Relaxed structures: MnFe5Se6

Biaxial strain was applied to MnFe5Se6 in the (0001) plane. Positive strain is tensile. The atoms and the rest of the lattice relaxed, so that the only stress is the imposed one.

MnFe5Se6 (P-3m1), -1.2% biaxial strain in the (0001) plane, spin-polarized, relaxed in LDA:
{"group": "P-3m1", "cell": {"a": 3.442, "c": 15.685}, "sites": [["Fe", "1b", 0, 0, 0.5], ["Fe", "2c", 0, 0, 0.1747], ["Fe", "2c", 0, 0, 0.3358], ["Mn", "1a", 0, 0, 0], ["Se", "2d", "1/3", "2/3", 0.2547], ["Se", "2d", "1/3", "2/3", 0.5818], ["Se", "2d", "1/3", "2/3", 0.908]]}

MnFe5Se6 (P-3m1), +1.2% biaxial strain in the (0001) plane, spin-polarized, relaxed in LDA:
{"group": "P-3m1", "cell": {"a": 3.525, "c": 15.354}, "sites": [["Fe", "1b", 0, 0, 0.5], ["Fe", "2c", 0, 0, 0.1728], ["Fe", "2c", 0, 0, 0.3353], ["Mn", "1a", 0, 0, 0], ["Se", "2d", "1/3", "2/3", 0.2552], ["Se", "2d", "1/3", "2/3", 0.5817], ["Se", "2d", "1/3", "2/3", 0.9068]]}

MnFe5Se6 (P-3m1), +2.4% biaxial strain in the (0001) plane, spin-polarized, relaxed in LDA:
{"group": "P-3m1", "cell": {"a": 3.567, "c": 15.073}, "sites": [["Fe", "1b", 0, 0, 0.5], ["Fe", "2c", 0, 0, 0.1689], ["Fe", "2c", 0, 0, 0.3344], ["Mn", "1a", 0, 0, 0], ["Se", "2d", "1/3", "2/3", 0.2544], ["Se", "2d", "1/3", "2/3", 0.5823], ["Se", "2d", "1/3", "2/3", 0.9065]]}

MnFe5Se6 (P-3m1), +2.4% biaxial strain in the (0001) plane, other dimensions held, spin-polarized, relaxed in LDA:
{"group": "P-3m1", "cell": {"a": 3.567, "c": 15.519}, "sites": [["Fe", "1b", 0, 0, 0.5], ["Fe", "2c", 0, 0, 0.174], ["Fe", "2c", 0, 0, 0.3358], ["Mn", "1a", 0, 0, 0], ["Se", "2d", "1/3", "2/3", 0.2552], ["Se", "2d", "1/3", "2/3", 0.5822], ["Se", "2d", "1/3", "2/3", 0.9042]]}
